Cd4Al2AsPN8 (Pm)

This crystal was modelled from Mg2InPN4 (Pmn21) by replacing Mg by Cd, then replacing In by Al, then replacing 50% of the P by As in an ordered pattern.

Structure relaxed by r2SCAN in our DFT code. Also run on that structure: the hybrid HSE06 (VASP). Relaxed separately: PBEsol (our DFT code).

Computing times, on virtual CPUs of a shared AMD EPYC server
Method | k-points | One run
r2SCAN (our DFT code) | 4×4×5 | 97 s on 1 CPU
PBEsol (our DFT code) | 4×4×5 | 61 s on 1 CPU
mBEEF (VASP) | 4×4×5 | not given
mBJ (VASP) | 4×4×5 | not given
HSE06 (VASP) | 2×2×3 | not given
HISS (our DFT code) | 2×2×3 | 86 s on 1 CPU
One run is the wall time to compute the 16-atom cell from scratch, at fixed geometry with those k-points, plus any analysis of its bands, orbitals and charges, which differs between methods.

The formation energy's elemental references include orthorhombic P.

data_Cd4Al2AsPN8
_symmetry_space_group_name_H-M 'Pm'
_symmetry_Int_Tables_number 6
_cell_length_a 5.36
_cell_length_b 6.221
_cell_length_c 5.985
_cell_angle_alpha 90
_cell_angle_beta 90.02
_cell_angle_gamma 90
loop_
_atom_site_label
_atom_site_fract_x
_atom_site_fract_y
_atom_site_fract_z
N1 0.1488 0 0.3939
N2 0.6531 0.5 0.5815
N3 0.6622 0 0.6254
N4 0.1933 0.5 0.382
N5 0.0765 0.2453 0.8037
N6 0.5738 0.2716 0.205
Cd1 0.9962 0.2542 0.1684
Cd2 0.499 0.2597 0.835
As1 0.9924 0 0.6561
P1 0.4968 0.5 0.3445
Al1 0.4947 0 0.3539
Al2 0.9983 0.5 0.6386

Band gap (eV): r2SCAN gives 1.28, HSE06 gives 2.19, PBEsol gives 0.92
Formation energy (eV/atom): r2SCAN gives −0.395, PBEsol gives −0.326
Volume per atom (Å³): r2SCAN gives 12.47, PBEsol gives 12.39
Bulk modulus (GPa): PBEsol gives 162

In r2SCAN the gap is direct; the valence edge is mainly N p; the conduction edge is mainly Cd s and N s. The hybrid HISS in our DFT code disagrees on the band gap, giving 2.93 eV. LDA in the program VASP disagrees on the formation energy, giving −0.525 eV/atom.

At 0 K, r2SCAN finds no imaginary vibration at the zone centre. Its r2SCAN energy of mixing from Cd2AlPN4 and Cd2AlAsN4 in the Pmn21 structure is +5 meV/atom.